Relaxed structures: LaF3

In LaF3, a fraction x of the F atoms was replaced by H. Every composition used one cell of 16 atoms with 12 of these sites, and the atoms and the lattice relaxed.

La4H3F9 (Cm), unstable to distortion according to a learned potential, relaxed in PBEsol (doubtful: the result may have an error that comes from the set-up or the analysis):
{"group": "Cm", "cell": {"a": 16.166, "b": 4.043, "c": 7.207, "beta": 116.3}, "sites": [["F", "2a", 0.1032, 0.5, 0.6046], ["F", "2a", 0.1415, 0, 0.1479], ["F", "2a", 0.2088, 0.5, 0.007], ["F", "2a", 0.211, 0, 0.5715], ["F", "2a", 0.2885, 0.5, 0.4328], ["F", "2a", 0.3566, 0.5, 0.8515], ["F", "2a", 0.3917, 0, 0.3893], ["F", "2a", 0.4564, 0, 0.1046], ["F", "2a", 0.4628, 0.5, 0.6548], ["H", "2a", 0.0398, 0, 0.3476], ["H", "2a", 0.0457, 0.5, 0.8959], ["H", "2a", 0.2941, 0, 0.9918], ["La", "2a", 0.121, 0.5, 0.2978], ["La", "2a", 0.1285, 0, 0.8041], ["La", "2a", 0.3717, 0.5, 0.1947], ["La", "2a", 0.3788, 0, 0.7041]]}

La4H3F9 (Cm), unstable to distortion according to a learned potential, relaxed in r2SCAN (doubtful: the result may have an error that comes from the set-up or the analysis):
{"group": "Cm", "cell": {"a": 16.298, "b": 4.079, "c": 7.273, "beta": 116.46}, "sites": [["F", "2a", 0.0372, 0, 0.3487], ["F", "2a", 0.0446, 0.5, 0.8954], ["F", "2a", 0.1079, 0.5, 0.6106], ["F", "2a", 0.1427, 0, 0.1488], ["F", "2a", 0.2114, 0, 0.5664], ["F", "2a", 0.2891, 0.5, 0.4288], ["F", "2a", 0.2919, 0, 0.9906], ["F", "2a", 0.357, 0.5, 0.8502], ["F", "2a", 0.3955, 0, 0.3938], ["H", "2a", 0.2072, 0.5, 0.0073], ["H", "2a", 0.4557, 0, 0.1038], ["H", "2a", 0.4611, 0.5, 0.6558], ["La", "2a", 0.121, 0.5, 0.2974], ["La", "2a", 0.128, 0, 0.8052], ["La", "2a", 0.3707, 0.5, 0.1946], ["La", "2a", 0.3791, 0, 0.7026]]}

LaH2F (P63mc), relaxed in HSE06:
{"group": "P6_3mc", "cell": {"a": 3.974, "c": 7.348}, "sites": [["F", "2b", "1/3", "2/3", 0.9236], ["H", "2a", 0, 0, 0.2207], ["H", "2b", "1/3", "2/3", 0.598], ["La", "2b", "1/3", "2/3", 0.2577]]}

LaH2F (P63mc), relaxed in PBEsol:
{"group": "P6_3mc", "cell": {"a": 3.927, "c": 7.259}, "sites": [["F", "2b", "1/3", "2/3", 0.4266], ["H", "2a", 0, 0, 0.2084], ["H", "2b", "1/3", "2/3", 0.1031], ["La", "2b", "1/3", "2/3", 0.7619]]}

LaH2F (P63mc), relaxed in r2SCAN:
{"group": "P6_3mc", "cell": {"a": 3.981, "c": 7.339}, "sites": [["F", "2b", "1/3", "2/3", 0.0765], ["H", "2a", 0, 0, 0.2793], ["H", "2b", "1/3", "2/3", 0.4028], ["La", "2b", "1/3", "2/3", 0.7414]]}

La4H11F (Cm), relaxed in PBEsol:
{"group": "Cm", "cell": {"a": 15.712, "b": 3.921, "c": 6.801, "beta": 115.6}, "sites": [["F", "2a", 0.4627, 0.5, 0.2974], ["H", "2a", 0.0565, 0, 0.7317], ["H", "2a", 0.0585, 0.5, 0.2182], ["H", "2a", 0.1038, 0.5, 0.604], ["H", "2a", 0.111, 0, 0.1118], ["H", "2a", 0.2097, 0, 0.8739], ["H", "2a", 0.2104, 0.5, 0.3795], ["H", "2a", 0.2982, 0.5, 0.1274], ["H", "2a", 0.3072, 0, 0.6425], ["H", "2a", 0.3468, 0, 0.3469], ["H", "2a", 0.3536, 0.5, 0.8526], ["H", "2a", 0.4574, 0, 0.79], ["La", "2a", 0.1312, 0.5, 0.9648], ["La", "2a", 0.1324, 0, 0.4656], ["La", "2a", 0.3802, 0.5, 0.5459], ["La", "2a", 0.3803, 0, 0.048]]}
